Relaxed structures: HfTiO4

Films of HfTiO4 were cut with (001) or (100) faces. Each has the bulk's composition, and bare surfaces. Indices refer to the conventional cell of the ordered crystal (C2/m). The in-plane lattice was held at the bulk's, and all atoms relaxed.

The (001) surface of HfTiO4 (C2/m), 14.5 Å film, relaxed in PBEsol (Quantum ESPRESSO):
24
Lattice="3.8848 0 0 -1.9424 5.3835 0 0 0 26.1401" pbc="T T F"
O 0 2.168 6.547
O 0 5.165 7.14
Hf 0 0.362 7.407
Ti 0 3.284 7.963
O 1.942 3.701 7.971
O 0 1.5 8.963
O 0 3.783 9.996
Ti 0 2.068 10.874
O 1.942 1.686 10.975
O 0 0.162 11.479
Hf 0 5.047 11.621
O 0 3.089 12.454
O 0 5.306 13.686
Hf 0 3.348 14.519
O 1.942 2.85 14.661
O 0 1.326 15.165
Ti 1.942 0.944 15.266
O 0 4.613 16.144
O 1.942 1.512 17.178
O 1.942 4.694 18.169
Ti 0 5.111 18.177
Hf 1.942 2.65 18.733
O 0 3.231 19
O 1.942 0.844 19.594
